Relaxed structures: PbSnO2

In a sheet of PbSnO2, a fraction x of the O atoms was replaced by S. Every composition used one cell of 8 atoms with 4 of these sites, and the atoms and the in-plane lattice relaxed.

A sheet of PbSnO2, relaxed in PBE (GPAW):
8
Lattice="5.5523 0 0 0 5.5332 0 0 0 15.4873" pbc="T T F"
Pb 4.164 0 6.478
Sn 1.388 2.767 6.627
O 0.047 1.383 7.744
O 2.729 1.383 7.744
O 0.047 4.15 7.744
O 2.729 4.15 7.744
Sn 1.388 0 8.86
Pb 4.164 2.767 9.009

A sheet of Pb2Sn2SO3, unstable to distortion according to a learned potential, relaxed in PBE (GPAW):
8
Lattice="6.3461 0 0 0 5.7723 0 0 0 15.6755" pbc="T T F"
Pb 4.319 5.666 6.476
Sn 1.777 2.731 6.67
O 0.704 1.443 7.838
O 3.435 1.443 7.838
O 2.912 4.329 7.838
S 6.14 4.329 7.838
Sn 1.777 0.155 9.005
Pb 4.319 2.993 9.2

A sheet of Pb2Sn2S3O, unstable to distortion according to a learned potential, relaxed in PBE (GPAW):
8
Lattice="6.9654 0 0 0 6.5735 0 0 0 15.9209" pbc="T T F"
Pb 5.421 0.295 6.51
Sn 1.881 3.596 6.728
S 0.362 1.643 7.96
S 3.603 1.643 7.96
O 2.793 4.93 7.96
S 6.5 4.93 7.96
Sn 1.881 6.264 9.193
Pb 5.421 2.992 9.411

A sheet of PbSnS2, unstable to distortion according to a learned potential, relaxed in PBE (GPAW):
8
Lattice="7.0419 0 0 0 7.0294 0 0 0 16.0437" pbc="T T F"
Pb 5.281 0 6.77
Sn 1.76 3.515 6.836
S 0.043 1.757 8.022
S 3.478 1.757 8.022
S 0.043 5.272 8.022
S 3.478 5.272 8.022
Sn 1.76 0 9.207
Pb 5.281 3.515 9.274
